Relaxed structures: WMo3Se3Te5

One point defect at a time was put into WMo3Se3Te5: Se vacancy (next to 2 Mo and 1 W); Te vacancy (site 3 of 5). The perfect cell has 24 atoms. Its lattice was held, and the atoms relaxed.

WMo3Se3Te5 (Pm), relaxed in PBE+D3(BJ) (VASP):
{"group": "Pm", "cell": {"a": 6.085, "b": 3.392, "c": 13.179, "beta": 90.81}, "sites": [["Mo", "1a", 0.8214, 0, 0.9986], ["Mo", "1b", 0.1941, 0.5, 0.9838], ["Mo", "1b", 0.6855, 0.5, 0.5117], ["Se", "1a", 0.9122, 0, 0.4042], ["Se", "1b", 0.0728, 0.5, 0.6037], ["Se", "1b", 0.5802, 0.5, 0.8976], ["Te", "1a", 0.0786, 0, 0.8324], ["Te", "1a", 0.4373, 0, 0.1071], ["Te", "1a", 0.5728, 0, 0.6634], ["Te", "1b", 0.4109, 0.5, 0.3481], ["Te", "1b", 0.9359, 0.5, 0.1502], ["W", "1a", 0.2984, 0, 0.4993]]}

A neutral Se vacancy (next to 2 Mo and 1 W) in WMo3Se3Te5 (Pm), 24-atom cell, relaxed in PBE+D3(BJ) (VASP):
23
Lattice="0 -6.7848 0 6.0826 -3.3924 0.1578 -0.1564 3.3924 13.1776" pbc="T T T"
Te 3.427 -6.785 1.496
Te 3.427 -3.392 1.492
Te 0.386 -5.094 1.982
Te 0.386 -1.691 1.982
Te 3.542 -5.058 4.698
Te 3.542 -1.726 4.698
Se 0.447 -3.392 5.343
W 4.07 -6.785 6.683
Mo 1.846 -4.99 6.842
W 4.133 -3.392 6.751
Mo 1.846 -1.794 6.842
Se 5.55 -5.081 8.02
Se 5.55 -1.704 8.02
Te 2.41 0 8.799
Te 2.493 -3.392 8.877
Te 5.489 -6.785 11.1
Te 5.492 -3.392 11.106
Se 2.431 -5.09 11.887
Se 2.431 -1.695 11.887
Mo 4.769 -5.089 13.084
Mo 4.769 -1.695 13.084
Mo 0.95 -3.392 13.178
Mo 0.948 0 13.186

A neutral Te vacancy (site 3 of 5) in WMo3Se3Te5 (Pm), 24-atom cell, relaxed in PBE+D3(BJ) (VASP):
23
Lattice="0 -6.7848 0 6.0826 -3.3924 0.1578 -0.1564 3.3924 13.1776" pbc="T T T"
Te 3.36 -6.774 1.519
Te 3.36 -3.403 1.519
Te 0.354 -1.696 1.999
Te 3.578 -5.089 4.677
Te 3.611 -1.696 4.673
Se 0.513 -3.397 5.322
Se 0.513 0.004 5.322
W 4.23 -6.783 6.688
W 4.23 -3.394 6.688
Mo 1.877 -5.089 6.785
Mo 1.877 -1.696 6.77
Se 5.591 -5.089 8.096
Se 5.585 -1.696 8.1
Te 2.516 -3.388 8.8
Te 2.516 -0.004 8.8
Te 5.413 -6.787 11.117
Te 5.413 -3.391 11.117
Se 2.318 -5.089 11.904
Se 2.358 -1.696 11.923
Mo 4.76 -5.089 13.108
Mo 4.725 -1.696 13.103
Mo 0.869 -3.369 13.183
Mo 0.869 -0.024 13.183
